Relaxed structures: HgZnS2

Hydrostatic pressure was applied to HgZnS2. The atoms and the lattice relaxed at each pressure.

HgZnS2 (P63mc), at 1.5 GPa, relaxed in r2SCAN (VASP):
{"group": "P6_3mc", "cell": {"a": 3.941, "c": 26.366}, "sites": [["Hg", "2b", "1/3", "2/3", 0.1281], ["Hg", "2b", "1/3", "2/3", 0.3784], ["S", "2a", 0, 0, 0.0866], ["S", "2b", "1/3", "2/3", 0.2231], ["S", "2b", "1/3", "2/3", 0.4734], ["S", "2b", "1/3", "2/3", 0.8368], ["Zn", "2a", 0, 0, 0.4995], ["Zn", "2b", "1/3", "2/3", 0.7494]]}

HgZnS2 (P63mc), at 1.5 GPa, relaxed in PBE (Quantum ESPRESSO):
{"group": "P6_3mc", "cell": {"a": 3.986, "c": 26.493}, "sites": [["Hg", "2b", "1/3", "2/3", 0.1275], ["Hg", "2b", "1/3", "2/3", 0.3779], ["S", "2a", 0, 0, 0.0873], ["S", "2b", "1/3", "2/3", 0.223], ["S", "2b", "1/3", "2/3", 0.4733], ["S", "2b", "1/3", "2/3", 0.8374], ["Zn", "2a", 0, 0, 0.4994], ["Zn", "2b", "1/3", "2/3", 0.7494]]}

HgZnS2 (P63mc), at 3 GPa, relaxed in r2SCAN (VASP):
{"group": "P6_3mc", "cell": {"a": 3.909, "c": 26.253}, "sites": [["Hg", "2b", "1/3", "2/3", 0.1284], ["Hg", "2b", "1/3", "2/3", 0.3787], ["S", "2a", 0, 0, 0.0865], ["S", "2b", "1/3", "2/3", 0.2231], ["S", "2b", "1/3", "2/3", 0.4734], ["S", "2b", "1/3", "2/3", 0.8365], ["Zn", "2a", 0, 0, 0.4995], ["Zn", "2b", "1/3", "2/3", 0.7492]]}

HgZnS2 (P63mc), at 3 GPa, relaxed in PBE (Quantum ESPRESSO):
{"group": "P6_3mc", "cell": {"a": 3.952, "c": 26.355}, "sites": [["Hg", "2b", "1/3", "2/3", 0.1278], ["Hg", "2b", "1/3", "2/3", 0.3782], ["S", "2a", 0, 0, 0.087], ["S", "2b", "1/3", "2/3", 0.223], ["S", "2b", "1/3", "2/3", 0.4733], ["S", "2b", "1/3", "2/3", 0.8372], ["Zn", "2a", 0, 0, 0.4993], ["Zn", "2b", "1/3", "2/3", 0.7493]]}

HgZnS2 (P63mc), at 4.5 GPa, relaxed in r2SCAN (VASP):
{"group": "P6_3mc", "cell": {"a": 3.88, "c": 26.165}, "sites": [["Hg", "2b", "1/3", "2/3", 0.1287], ["Hg", "2b", "1/3", "2/3", 0.379], ["S", "2a", 0, 0, 0.0862], ["S", "2b", "1/3", "2/3", 0.2231], ["S", "2b", "1/3", "2/3", 0.4734], ["S", "2b", "1/3", "2/3", 0.8363], ["Zn", "2a", 0, 0, 0.4993], ["Zn", "2b", "1/3", "2/3", 0.7492]]}

HgZnS2 (P63mc), at 4.5 GPa, relaxed in PBE (Quantum ESPRESSO):
{"group": "P6_3mc", "cell": {"a": 3.921, "c": 26.236}, "sites": [["Hg", "2b", "1/3", "2/3", 0.1281], ["Hg", "2b", "1/3", "2/3", 0.3784], ["S", "2a", 0, 0, 0.0868], ["S", "2b", "1/3", "2/3", 0.223], ["S", "2b", "1/3", "2/3", 0.4733], ["S", "2b", "1/3", "2/3", 0.837], ["Zn", "2a", 0, 0, 0.4993], ["Zn", "2b", "1/3", "2/3", 0.7492]]}
